Relaxed structures from a DFT study of interstitial Al in GaSb (F-43m)

They can include metastable forms and reference structures, such as a clean host or a free molecule. Learned potentials proposed many of the starting structures, and made any amorphous part.

A periodic cell (AlGa27Sb27, charge +1), relaxed in r2SCAN+rVV10:
55
Lattice="9.157 0 -9.157 0 9.157 -9.157 9.157 9.157 0" pbc="T T T"
Sb 10.66 10.69 -16.787
Sb 13.735 13.734 -16.794
Sb 16.777 16.792 -16.781
Ga 9.161 6.129 -15.263
Ga 12.174 9.157 -15.269
Sb 10.669 7.646 -13.716
Sb 7.608 10.698 -13.726
Sb 13.717 10.665 -13.722
Sb 10.653 13.738 -13.716
Al 13.721 13.689 -13.709
Sb 16.794 13.734 -13.741
Sb 13.721 16.804 -13.723
Ga 9.156 3.054 -12.187
Ga 12.195 6.122 -12.194
Ga 9.144 9.186 -12.219
Ga 15.265 9.156 -12.179
Ga 6.173 6.171 -12.128
Ga 12.116 12.127 -12.113
Sb 10.668 4.603 -10.668
Sb 13.716 7.646 -10.669
Sb 4.564 10.696 -10.68
Sb 16.777 10.699 -10.668
Sb 7.605 13.747 -10.688
Sb 13.709 13.751 -10.655
Sb 10.659 16.801 -10.664
Sb 7.654 7.703 -10.639
Sb 10.596 10.648 -10.583
Ga 12.183 3.051 -9.155
Ga 15.26 6.125 -9.164
Ga 6.103 3.061 -9.14
Ga 3.024 6.14 -9.127
Ga 9.152 6.12 -9.139
Ga 6.076 9.185 -9.146
Ga 12.227 9.183 -9.132
Ga 18.289 9.168 -9.146
Ga 9.146 12.275 -9.137
Sb 7.707 10.648 -7.684
Sb 7.622 4.608 -7.62
Sb 4.578 7.65 -7.617
Sb 10.647 7.708 -7.641
Sb 13.733 10.706 -7.606
Sb 10.692 13.754 -7.601
Ga 12.133 6.162 -6.163
Ga 6.164 12.121 -6.171
Ga 6.105 0.007 -6.106
Ga 9.134 3.049 -6.108
Ga 3.055 3.07 -6.08
Ga 6.093 6.121 -6.089
Ga 9.157 9.18 -6.06
Sb 4.567 4.606 -4.561
Sb 7.62 7.645 -4.568
Sb 10.689 10.702 -4.559
Ga 6.081 3.064 -3.05
Ga 3.025 0.008 -3.024
Ga 9.129 6.129 -3.025

A periodic cell (AlGa27Sb27, charge -1), relaxed in r2SCAN+rVV10:
55
Lattice="9.157 0 -9.157 0 9.157 -9.157 9.157 9.157 0" pbc="T T T"
Sb 10.672 10.683 -16.797
Sb 13.771 13.743 -16.831
Sb 16.796 16.782 -16.808
Sb 16.847 13.736 -13.763
Sb 10.688 7.635 -13.733
Sb 7.626 10.684 -13.745
Sb 13.737 10.676 -13.731
Sb 10.638 13.746 -13.695
Al 13.728 13.728 -13.733
Sb 13.745 16.848 -13.732
Ga 6.123 6.104 -12.199
Ga 12.207 6.109 -12.207
Ga 9.142 9.151 -12.232
Ga 12.145 12.141 -12.137
Sb 10.684 4.584 -10.676
Sb 7.624 7.644 -10.697
Sb 13.731 7.648 -10.68
Sb 4.569 10.681 -10.687
Sb 16.792 10.689 -10.68
Sb 7.626 13.726 -10.683
Sb 10.663 16.782 -10.679
Sb 10.619 10.634 -10.617
Sb 13.718 13.741 -10.623
Ga 9.157 6.117 -9.159
Ga 6.089 9.151 -9.174
Ga 15.264 12.198 -9.151
Ga 12.226 9.168 -9.138
Ga 9.162 12.228 -9.149
Ga 12.173 15.269 -9.138
Sb 7.702 10.631 -7.687
Sb 7.639 4.585 -7.63
Sb 4.585 7.638 -7.627
Sb 10.689 7.66 -7.624
Sb 13.752 10.692 -7.611
Sb 10.707 13.73 -7.612
Ga 6.172 12.139 -6.171
Ga 9.148 3.041 -6.108
Ga 3.067 3.055 -6.094
Ga 6.108 6.11 -6.107
Ga 12.186 6.112 -6.13
Ga 15.282 9.15 -6.138
Ga 3.038 9.155 -6.12
Ga 9.179 9.164 -6.084
Ga 9.179 15.265 -6.144
Sb 4.589 4.592 -4.569
Sb 7.631 7.649 -4.58
Sb 10.706 10.694 -4.564
Ga 6.098 3.043 -3.057
Ga 9.164 12.197 -3.053
Ga 9.101 6.101 -3.038
Ga 12.179 9.147 -3.037
Ga 6.106 9.155 -3.048
Ga 3.047 3.039 -0.009
Ga 6.116 6.101 -0.05
Ga 9.146 9.152 -0.012

A periodic cell (AlGa27Sb27, atomic moments summing to 0.6 μB), relaxed in r2SCAN+rVV10:
55
Lattice="9.157 0 -9.157 0 9.157 -9.157 9.157 9.157 0" pbc="T T T"
Sb 10.657 10.694 -16.786
Sb 13.738 13.746 -16.808
Sb 16.782 16.794 -16.789
Ga 12.182 9.162 -15.269
Sb 10.669 7.654 -13.72
Sb 7.609 10.699 -13.728
Sb 13.724 10.674 -13.722
Sb 10.637 13.749 -13.7
Al 13.716 13.705 -13.724
Sb 16.821 13.743 -13.74
Sb 13.725 16.834 -13.722
Ga 9.158 3.051 -12.188
Ga 6.124 6.126 -12.163
Ga 12.195 6.129 -12.192
Ga 9.134 9.172 -12.213
Ga 15.263 9.162 -12.184
Ga 12.13 12.142 -12.123
Sb 10.67 4.605 -10.665
Sb 7.621 7.665 -10.673
Sb 13.719 7.659 -10.667
Sb 4.562 10.696 -10.68
Sb 16.78 10.702 -10.665
Sb 7.61 13.752 -10.671
Sb 10.654 16.798 -10.664
Sb 10.605 10.655 -10.6
Sb 13.706 13.746 -10.621
Ga 12.186 3.047 -9.154
Ga 6.083 9.173 -9.157
Ga 18.292 9.164 -9.15
Ga 6.103 3.054 -9.13
Ga 3.014 6.129 -9.125
Ga 9.149 6.128 -9.143
Ga 12.218 9.182 -9.129
Ga 9.149 12.257 -9.136
Sb 7.692 10.654 -7.676
Sb 7.626 4.609 -7.618
Sb 4.576 7.653 -7.621
Sb 10.664 7.688 -7.624
Sb 13.733 10.704 -7.601
Sb 10.689 13.754 -7.602
Ga 6.161 12.142 -6.16
Ga 6.111 0.003 -6.114
Ga 3.055 3.073 -6.082
Ga 9.136 3.052 -6.099
Ga 0.007 6.123 -6.116
Ga 6.099 6.129 -6.09
Ga 12.155 6.138 -6.134
Ga 9.164 9.181 -6.069
Sb 4.573 4.61 -4.558
Sb 7.626 7.658 -4.566
Sb 10.693 10.706 -4.556
Ga 3.018 0.002 -3.021
Ga 6.09 3.066 -3.042
Ga 9.111 6.116 -3.022
Ga 6.101 6.118 -0.016

A periodic cell (AlGa27Sb27, atomic moments summing to 0.5 μB), relaxed in r2SCAN+rVV10:
55
Lattice="9.157 0 -9.157 0 9.157 -9.157 9.157 9.157 0" pbc="T T T"
Sb 10.731 10.649 -16.806
Sb 13.827 13.731 -16.815
Sb 16.833 16.805 -16.808
Ga 12.19 15.201 -15.301
Ga 9.1 12.092 -15.208
Sb 13.703 16.766 -13.802
Sb 10.714 7.636 -13.749
Sb 7.565 10.608 -13.699
Sb 13.778 10.687 -13.749
Sb 10.665 13.701 -13.709
Sb 16.823 13.753 -13.74
Ga 15.256 15.272 -12.257
Ga 9.197 9.157 -12.226
Ga 12.238 12.185 -12.222
Ga 9.155 15.256 -12.207
Sb 4.673 10.636 -10.77
Sb 10.729 4.581 -10.734
Sb 13.775 7.622 -10.709
Sb 7.615 7.675 -10.736
Sb 10.711 10.676 -10.695
Sb 16.806 10.676 -10.718
Sb 7.668 13.732 -10.685
Sb 13.76 13.74 -10.713
Sb 10.716 16.785 -10.712
Ga 3.082 6.106 -9.179
Ga 9.11 6.137 -9.245
Ga 12.24 9.135 -9.202
Ga 6.139 9.168 -9.155
Ga 3.182 12.152 -9.23
Ga 9.196 12.208 -9.171
Ga 15.269 12.181 -9.196
Ga 6.165 15.272 -9.19
Al 10.617 4.456 -7.731
Sb 4.613 7.629 -7.653
Sb 10.685 7.652 -7.667
Sb 13.743 10.671 -7.663
Sb 7.619 4.563 -7.641
Sb 7.674 10.688 -7.644
Sb 10.716 13.743 -7.647
Ga 15.247 9.121 -6.152
Ga 0.032 6.111 -6.123
Ga 6.101 6.091 -6.108
Ga 3.109 9.135 -6.101
Ga 9.159 9.142 -6.115
Ga 6.161 12.194 -6.108
Ga 12.232 12.198 -6.127
Sb 4.6 4.571 -4.604
Sb 7.647 7.617 -4.596
Sb 10.706 10.671 -4.609
Ga 6.14 3.073 -3.069
Ga 3.104 6.102 -3.101
Ga 6.129 9.14 -3.08
Ga 12.229 9.142 -3.091
Ga 9.184 12.188 -3.078
Ga 9.184 9.155 -0.048

A periodic cell (AlGa64Sb64, charge +1), relaxed in r2SCAN+rVV10:
129
Lattice="-12.2093 0 12.2093 0 12.2093 12.2093 -12.2093 12.2093 0" pbc="T T T"
Ga -6.088 6.081 0.019
Ga -9.176 9.169 0.019
Ga -0.008 3.04 3.043
Ga -9.157 6.1 3.058
Ga -3.054 6.096 3.051
Ga -6.106 9.15 3.057
Ga -12.209 9.155 3.052
Ga -9.161 12.203 3.051
Sb -4.579 4.574 4.575
Sb -7.631 7.625 4.58
Sb -10.683 10.679 4.578
Sb -13.737 13.73 4.578
Ga -6.092 0.011 6.089
Ga -3.056 3.046 6.098
Ga -9.156 3.051 6.105
Ga -12.204 6.1 6.104
Ga -6.105 6.098 6.103
Ga -0.022 6.08 6.085
Ga -3.059 9.149 6.104
Ga -15.243 9.168 6.085
Ga -9.158 9.151 6.103
Ga -12.211 12.204 6.101
Ga -6.106 12.198 6.104
Ga -9.178 15.233 6.083
Sb -7.632 4.575 7.629
Sb -10.681 7.625 7.63
Sb -4.582 7.625 7.629
Sb -13.731 10.678 7.634
Sb -7.631 10.675 7.629
Sb -16.787 13.733 7.632
Sb -10.686 13.724 7.635
Sb -13.743 16.78 7.631
Ga -15.247 12.218 9.147
Ga -12.231 15.237 9.147
Ga -9.174 0.012 9.171
Ga -6.108 3.05 9.153
Ga -15.241 6.08 9.174
Ga -9.158 6.098 9.156
Ga -3.061 6.1 9.154
Ga -12.204 9.15 9.155
Ga -18.246 9.22 9.222
Ga -6.105 9.151 9.156
Ga -0.021 9.168 9.173
Ga -9.158 12.196 9.155
Ga -3.053 12.203 9.159
Ga -6.088 15.234 9.175
Ga -9.231 18.235 9.227
Sb -10.685 4.575 10.682
Sb -13.729 7.629 10.683
Sb -7.631 7.625 10.679
Sb -16.728 10.728 10.737
Sb -10.686 10.678 10.684
Sb -4.581 10.679 10.681
Sb -19.837 13.734 10.683
Sb -13.738 13.726 10.686
Sb -7.637 13.724 10.684
Sb -10.741 16.718 10.738
Sb -16.789 16.779 10.681
Sb -13.742 19.829 10.684
Ga -9.164 3.045 12.205
Ga -12.211 6.096 12.208
Ga -6.106 6.1 12.202
Ga -15.243 9.141 12.225
Ga -9.157 9.149 12.202
Ga -3.054 9.156 12.207
Ga -18.321 12.216 12.219
Ga -12.21 12.202 12.208
Ga -6.104 12.204 12.209
Ga -0.005 12.208 12.211
Ga -9.149 15.236 12.229
Ga -15.266 15.256 12.206
Ga -3.048 15.25 12.213
Ga -12.226 18.314 12.223
Sb -13.737 4.575 13.733
Sb -16.786 7.63 13.739
Sb -10.685 7.628 13.727
Sb -19.835 10.679 13.738
Sb -13.735 10.681 13.734
Sb -7.635 10.678 13.728
Sb -22.892 13.729 13.733
Sb -16.783 13.724 13.73
Sb -10.688 13.726 13.737
Sb -4.581 13.73 13.734
Sb -19.837 16.778 13.725
Sb -13.734 16.776 13.733
Sb -7.634 16.781 13.74
Sb -16.786 19.83 13.729
Sb -10.686 19.829 13.739
Sb -13.736 22.886 13.734
Ga -9.177 6.077 15.237
Ga -12.227 9.141 15.241
Ga -6.089 9.167 15.241
Ga -9.147 12.218 15.245
Ga -18.322 15.236 15.237
Ga -15.245 18.313 15.243
Ga -15.264 12.2 15.262
Ga -3.05 12.208 15.256
Ga -12.207 15.255 15.264
Ga -6.103 15.256 15.261
Sb -10.737 10.727 16.725
Sb -16.729 16.717 16.727
Sb -13.742 7.629 16.784
Sb -16.787 10.677 16.786
Sb -19.834 13.725 16.783
Sb -13.732 13.723 16.781
Sb -7.635 13.734 16.785
Sb -22.9 16.775 16.78
Sb -10.684 16.78 16.786
Sb -19.842 19.829 16.75
Sb -13.731 19.829 16.784
Sb -16.785 22.892 16.783
Ga -9.224 9.215 18.243
Ga -18.241 18.235 18.236
Ga -12.22 12.215 18.318
Ga -15.239 15.236 18.32
Sb -13.74 10.68 19.833
Sb -16.785 13.725 19.833
Sb -10.686 13.734 19.835
Sb -19.84 16.744 19.836
Sb -13.729 16.781 19.836
Sb -22.928 19.832 19.837
Al -19.84 19.809 19.843
Sb -16.754 19.831 19.838
Sb -19.843 22.915 19.837
Ga -12.209 15.255 21.369
Sb -13.736 13.73 22.89
Sb -16.784 16.777 22.896
Sb -19.84 19.833 22.925
Sb -22.897 22.892 22.895

A periodic cell (AlGa27Sb27, charge +1), relaxed in r2SCAN+rVV10:
55
Lattice="9.157 0 -9.157 0 9.157 -9.157 9.157 9.157 0" pbc="T T T"
Sb 10.71 10.671 -16.793
Sb 13.753 13.728 -16.806
Sb 16.784 16.764 -16.787
Ga 9.17 6.11 -15.249
Ga 12.211 9.152 -15.246
Sb 10.62 13.663 -13.809
Sb 13.78 16.829 -13.789
Sb 10.69 7.629 -13.727
Sb 7.623 10.669 -13.711
Sb 13.749 10.682 -13.743
Sb 16.802 13.733 -13.747
Ga 9.163 3.062 -12.21
Ga 6.153 6.104 -12.208
Ga 15.247 9.147 -12.21
Ga 9.172 9.153 -12.208
Ga 12.213 12.168 -12.205
Al 12.204 15.278 -12.197
Sb 10.684 4.578 -10.685
Sb 7.641 7.648 -10.676
Sb 13.727 7.627 -10.69
Sb 4.592 10.697 -10.673
Sb 10.672 10.683 -10.67
Sb 16.788 10.674 -10.71
Sb 7.623 13.731 -10.673
Sb 13.804 13.677 -10.615
Sb 10.635 16.843 -10.627
Ga 9.166 6.106 -9.167
Ga 6.113 9.167 -9.152
Ga 12.207 9.15 -9.172
Ga 9.064 0.056 -9.078
Ga 6.168 2.958 -9.095
Ga 3.059 6.105 -9.104
Ga 9.153 12.215 -9.15
Sb 7.628 4.607 -7.633
Sb 4.591 7.649 -7.619
Sb 10.679 7.644 -7.639
Sb 7.634 10.688 -7.626
Sb 13.709 10.674 -7.629
Sb 10.673 13.731 -7.616
Ga 6.176 0.05 -6.188
Ga 9.087 2.961 -6.172
Ga 12.208 6.093 -6.161
Ga 3.055 3.064 -6.097
Ga 6.1 6.108 -6.091
Ga 9.155 9.161 -6.106
Ga 6.111 12.215 -6.107
Sb 4.579 4.58 -4.576
Sb 7.629 7.644 -4.578
Sb 10.674 10.699 -4.59
Ga 3.056 0.052 -3.055
Ga 6.101 3.063 -3.052
Ga 3.052 6.097 -3.053
Ga 9.123 6.096 -3.055
Ga 3.052 3.06 -0.008
Ga 6.095 6.108 -0.018

A periodic cell (AlGa27Sb27, charge +1), relaxed in HSE06:
55
Lattice="9.157 0 -9.157 0 9.157 -9.157 9.157 9.157 0" pbc="T T T"
Sb 10.66 10.69 -16.787
Sb 13.735 13.734 -16.794
Sb 16.777 16.792 -16.781
Ga 9.161 6.129 -15.263
Ga 12.174 9.157 -15.269
Sb 10.669 7.646 -13.716
Sb 7.608 10.698 -13.726
Sb 13.717 10.665 -13.722
Sb 10.653 13.738 -13.716
Al 13.721 13.689 -13.709
Sb 16.794 13.734 -13.741
Sb 13.721 16.804 -13.723
Ga 9.156 3.054 -12.187
Ga 12.195 6.122 -12.194
Ga 9.144 9.186 -12.219
Ga 15.265 9.156 -12.179
Ga 6.173 6.171 -12.128
Ga 12.116 12.127 -12.113
Sb 10.668 4.603 -10.668
Sb 13.716 7.646 -10.669
Sb 4.564 10.696 -10.68
Sb 16.777 10.699 -10.668
Sb 7.605 13.747 -10.688
Sb 13.709 13.751 -10.655
Sb 10.659 16.801 -10.664
Sb 7.654 7.703 -10.639
Sb 10.596 10.648 -10.583
Ga 12.183 3.051 -9.155
Ga 15.26 6.125 -9.164
Ga 6.103 3.061 -9.14
Ga 3.024 6.14 -9.127
Ga 9.152 6.12 -9.139
Ga 6.076 9.185 -9.146
Ga 12.227 9.183 -9.132
Ga 18.289 9.168 -9.146
Ga 9.146 12.275 -9.137
Sb 7.707 10.648 -7.684
Sb 7.622 4.608 -7.62
Sb 4.578 7.65 -7.617
Sb 10.647 7.708 -7.641
Sb 13.733 10.706 -7.606
Sb 10.692 13.754 -7.601
Ga 12.133 6.162 -6.163
Ga 6.164 12.121 -6.171
Ga 6.105 0.007 -6.106
Ga 9.134 3.049 -6.108
Ga 3.055 3.07 -6.08
Ga 6.093 6.121 -6.089
Ga 9.157 9.18 -6.06
Sb 4.567 4.606 -4.561
Sb 7.62 7.645 -4.568
Sb 10.689 10.702 -4.559
Ga 6.081 3.064 -3.05
Ga 3.025 0.008 -3.024
Ga 9.129 6.129 -3.025

A periodic cell (AlGa27Sb27, net moment 1 μB), relaxed in HSE06:
55
Lattice="9.157 0 -9.157 0 9.157 -9.157 9.157 9.157 0" pbc="T T T"
Sb 10.657 10.694 -16.786
Sb 13.738 13.746 -16.808
Sb 16.782 16.794 -16.789
Ga 12.182 9.162 -15.269
Sb 10.669 7.654 -13.72
Sb 7.609 10.699 -13.728
Sb 13.724 10.674 -13.722
Sb 10.637 13.749 -13.7
Al 13.716 13.705 -13.724
Sb 16.821 13.743 -13.74
Sb 13.725 16.834 -13.722
Ga 9.158 3.051 -12.188
Ga 6.124 6.126 -12.163
Ga 12.195 6.129 -12.192
Ga 9.134 9.172 -12.213
Ga 15.263 9.162 -12.184
Ga 12.13 12.142 -12.123
Sb 10.67 4.605 -10.665
Sb 7.621 7.665 -10.673
Sb 13.719 7.659 -10.667
Sb 4.562 10.696 -10.68
Sb 16.78 10.702 -10.665
Sb 7.61 13.752 -10.671
Sb 10.654 16.798 -10.664
Sb 10.605 10.655 -10.6
Sb 13.706 13.746 -10.621
Ga 12.186 3.047 -9.154
Ga 6.083 9.173 -9.157
Ga 18.292 9.164 -9.15
Ga 6.103 3.054 -9.13
Ga 3.014 6.129 -9.125
Ga 9.149 6.128 -9.143
Ga 12.218 9.182 -9.129
Ga 9.149 12.257 -9.136
Sb 7.692 10.654 -7.676
Sb 7.626 4.609 -7.618
Sb 4.576 7.653 -7.621
Sb 10.664 7.688 -7.624
Sb 13.733 10.704 -7.601
Sb 10.689 13.754 -7.602
Ga 6.161 12.142 -6.16
Ga 6.111 0.003 -6.114
Ga 3.055 3.073 -6.082
Ga 9.136 3.052 -6.099
Ga 0.007 6.123 -6.116
Ga 6.099 6.129 -6.09
Ga 12.155 6.138 -6.134
Ga 9.164 9.181 -6.069
Sb 4.573 4.61 -4.558
Sb 7.626 7.658 -4.566
Sb 10.693 10.706 -4.556
Ga 3.018 0.002 -3.021
Ga 6.09 3.066 -3.042
Ga 9.111 6.116 -3.022
Ga 6.101 6.118 -0.016

A periodic cell (AlGa27Sb27, charge -1), relaxed in HSE06:
55
Lattice="9.157 0 -9.157 0 9.157 -9.157 9.157 9.157 0" pbc="T T T"
Sb 10.671 10.687 -16.798
Sb 13.769 13.749 -16.836
Sb 16.797 16.781 -16.812
Ga 9.149 12.2 -15.259
Ga 15.282 18.297 -15.296
Sb 16.861 13.738 -13.765
Sb 10.683 7.639 -13.739
Sb 7.623 10.681 -13.749
Sb 13.737 10.687 -13.734
Al 13.729 13.735 -13.735
Sb 10.632 13.753 -13.696
Sb 13.746 16.848 -13.727
Ga 12.208 6.115 -12.206
Ga 9.14 9.147 -12.227
Ga 15.263 9.161 -12.206
Ga 6.104 12.199 -12.208
Ga 15.272 15.244 -12.207
Ga 12.143 12.149 -12.133
Sb 10.684 4.586 -10.677
Sb 7.616 7.63 -10.703
Sb 13.734 7.652 -10.681
Sb 4.565 10.679 -10.691
Sb 16.793 10.694 -10.681
Sb 7.626 13.727 -10.68
Sb 10.658 16.781 -10.678
Sb 10.623 10.636 -10.621
Sb 13.715 13.743 -10.615
Ga 9.159 6.118 -9.157
Ga 6.092 9.147 -9.176
Ga 3.051 12.197 -9.165
Ga 6.106 3.039 -9.146
Ga 12.226 9.164 -9.136
Ga 9.164 12.225 -9.15
Ga 12.169 15.263 -9.136
Sb 7.697 10.634 -7.688
Sb 7.638 4.587 -7.63
Sb 4.579 7.639 -7.634
Sb 10.69 7.655 -7.621
Sb 13.75 10.691 -7.611
Sb 10.704 13.729 -7.618
Ga 6.179 12.146 -6.173
Ga 3.066 3.056 -6.094
Ga 6.11 6.116 -6.106
Ga 12.194 6.112 -6.121
Ga 3.042 9.159 -6.118
Ga 9.179 9.162 -6.084
Ga 9.185 15.259 -6.148
Sb 4.589 4.592 -4.569
Sb 7.631 7.652 -4.576
Sb 10.707 10.692 -4.566
Ga 9.171 12.196 -3.055
Ga 9.097 6.094 -3.033
Ga 12.176 9.139 -3.035
Ga 6.119 6.096 -0.05
Ga 9.147 9.151 -0.011

A periodic cell (AlGa27Sb27, charge +1), relaxed in DD-RSH-CAM:
55
Lattice="9.157 0 -9.157 0 9.157 -9.157 9.157 9.157 0" pbc="T T T"
Sb 10.66 10.69 -16.787
Sb 13.735 13.734 -16.794
Sb 16.777 16.792 -16.781
Ga 9.161 6.129 -15.263
Ga 12.174 9.157 -15.269
Sb 10.669 7.646 -13.716
Sb 7.608 10.698 -13.726
Sb 13.717 10.665 -13.722
Sb 10.653 13.738 -13.716
Al 13.721 13.689 -13.709
Sb 16.794 13.734 -13.741
Sb 13.721 16.804 -13.723
Ga 9.156 3.054 -12.187
Ga 12.195 6.122 -12.194
Ga 9.144 9.186 -12.219
Ga 15.265 9.156 -12.179
Ga 6.173 6.171 -12.128
Ga 12.116 12.127 -12.113
Sb 10.668 4.603 -10.668
Sb 13.716 7.646 -10.669
Sb 4.564 10.696 -10.68
Sb 16.777 10.699 -10.668
Sb 7.605 13.747 -10.688
Sb 13.709 13.751 -10.655
Sb 10.659 16.801 -10.664
Sb 7.654 7.703 -10.639
Sb 10.596 10.648 -10.583
Ga 12.183 3.051 -9.155
Ga 15.26 6.125 -9.164
Ga 6.103 3.061 -9.14
Ga 3.024 6.14 -9.127
Ga 9.152 6.12 -9.139
Ga 6.076 9.185 -9.146
Ga 12.227 9.183 -9.132
Ga 18.289 9.168 -9.146
Ga 9.146 12.275 -9.137
Sb 7.707 10.648 -7.684
Sb 7.622 4.608 -7.62
Sb 4.578 7.65 -7.617
Sb 10.647 7.708 -7.641
Sb 13.733 10.706 -7.606
Sb 10.692 13.754 -7.601
Ga 12.133 6.162 -6.163
Ga 6.164 12.121 -6.171
Ga 6.105 0.007 -6.106
Ga 9.134 3.049 -6.108
Ga 3.055 3.07 -6.08
Ga 6.093 6.121 -6.089
Ga 9.157 9.18 -6.06
Sb 4.567 4.606 -4.561
Sb 7.62 7.645 -4.568
Sb 10.689 10.702 -4.559
Ga 6.081 3.064 -3.05
Ga 3.025 0.008 -3.024
Ga 9.129 6.129 -3.025

A periodic cell (AlGa27Sb27, net moment 1 μB), relaxed in DD-RSH-CAM:
55
Lattice="9.157 0 -9.157 0 9.157 -9.157 9.157 9.157 0" pbc="T T T"
Sb 10.657 10.694 -16.786
Sb 13.738 13.746 -16.808
Sb 16.782 16.794 -16.789
Ga 12.182 9.162 -15.269
Sb 10.669 7.654 -13.72
Sb 7.609 10.699 -13.728
Sb 13.724 10.674 -13.722
Sb 10.637 13.749 -13.7
Al 13.716 13.705 -13.724
Sb 16.821 13.743 -13.74
Sb 13.725 16.834 -13.722
Ga 9.158 3.051 -12.188
Ga 6.124 6.126 -12.163
Ga 12.195 6.129 -12.192
Ga 9.134 9.172 -12.213
Ga 15.263 9.162 -12.184
Ga 12.13 12.142 -12.123
Sb 10.67 4.605 -10.665
Sb 7.621 7.665 -10.673
Sb 13.719 7.659 -10.667
Sb 4.562 10.696 -10.68
Sb 16.78 10.702 -10.665
Sb 7.61 13.752 -10.671
Sb 10.654 16.798 -10.664
Sb 10.605 10.655 -10.6
Sb 13.706 13.746 -10.621
Ga 12.186 3.047 -9.154
Ga 6.083 9.173 -9.157
Ga 18.292 9.164 -9.15
Ga 6.103 3.054 -9.13
Ga 3.014 6.129 -9.125
Ga 9.149 6.128 -9.143
Ga 12.218 9.182 -9.129
Ga 9.149 12.257 -9.136
Sb 7.692 10.654 -7.676
Sb 7.626 4.609 -7.618
Sb 4.576 7.653 -7.621
Sb 10.664 7.688 -7.624
Sb 13.733 10.704 -7.601
Sb 10.689 13.754 -7.602
Ga 6.161 12.142 -6.16
Ga 6.111 0.003 -6.114
Ga 3.055 3.073 -6.082
Ga 9.136 3.052 -6.099
Ga 0.007 6.123 -6.116
Ga 6.099 6.129 -6.09
Ga 12.155 6.138 -6.134
Ga 9.164 9.181 -6.069
Sb 4.573 4.61 -4.558
Sb 7.626 7.658 -4.566
Sb 10.693 10.706 -4.556
Ga 3.018 0.002 -3.021
Ga 6.09 3.066 -3.042
Ga 9.111 6.116 -3.022
Ga 6.101 6.118 -0.016

A periodic cell (AlGa27Sb27, charge -1), relaxed in DD-RSH-CAM:
55
Lattice="9.157 0 -9.157 0 9.157 -9.157 9.157 9.157 0" pbc="T T T"
Sb 10.671 10.688 -16.797
Sb 13.771 13.748 -16.833
Sb 16.796 16.78 -16.812
Ga 9.151 12.202 -15.259
Ga 15.282 18.294 -15.293
Sb 7.624 10.684 -13.751
Sb 16.858 13.738 -13.769
Sb 10.686 7.64 -13.738
Sb 13.735 10.692 -13.736
Al 13.729 13.731 -13.735
Sb 10.634 13.753 -13.692
Sb 13.745 16.837 -13.728
Ga 12.207 6.115 -12.205
Ga 9.139 9.146 -12.231
Ga 15.262 9.165 -12.207
Ga 6.103 12.196 -12.208
Ga 15.276 15.24 -12.205
Ga 12.178 18.292 -12.192
Ga 12.138 12.145 -12.129
Sb 10.684 4.586 -10.675
Sb 7.618 7.631 -10.702
Sb 13.732 7.654 -10.684
Sb 4.563 10.68 -10.689
Sb 16.792 10.695 -10.681
Sb 7.624 13.727 -10.682
Sb 10.657 16.78 -10.68
Sb 10.618 10.632 -10.619
Sb 13.712 13.743 -10.618
Ga 9.158 6.12 -9.157
Ga 6.09 9.146 -9.178
Ga 3.051 12.198 -9.163
Ga 6.106 3.043 -9.146
Ga 12.228 9.166 -9.136
Ga 9.164 12.229 -9.149
Ga 12.172 15.265 -9.134
Sb 7.7 10.63 -7.692
Sb 7.64 4.587 -7.631
Sb 4.581 7.641 -7.631
Sb 10.688 7.657 -7.623
Sb 13.752 10.691 -7.611
Sb 10.706 13.73 -7.616
Ga 6.183 12.142 -6.178
Ga 3.068 3.058 -6.092
Ga 6.11 6.116 -6.107
Ga 12.189 6.108 -6.125
Ga 3.042 9.159 -6.118
Ga 9.179 9.164 -6.081
Ga 9.187 15.261 -6.146
Sb 4.591 4.594 -4.567
Sb 7.628 7.654 -4.578
Sb 10.707 10.692 -4.564
Ga 0.014 3.043 -3.054
Ga 9.095 6.095 -3.035
Ga 6.117 6.097 -0.052
Ga 9.148 9.15 -0.01
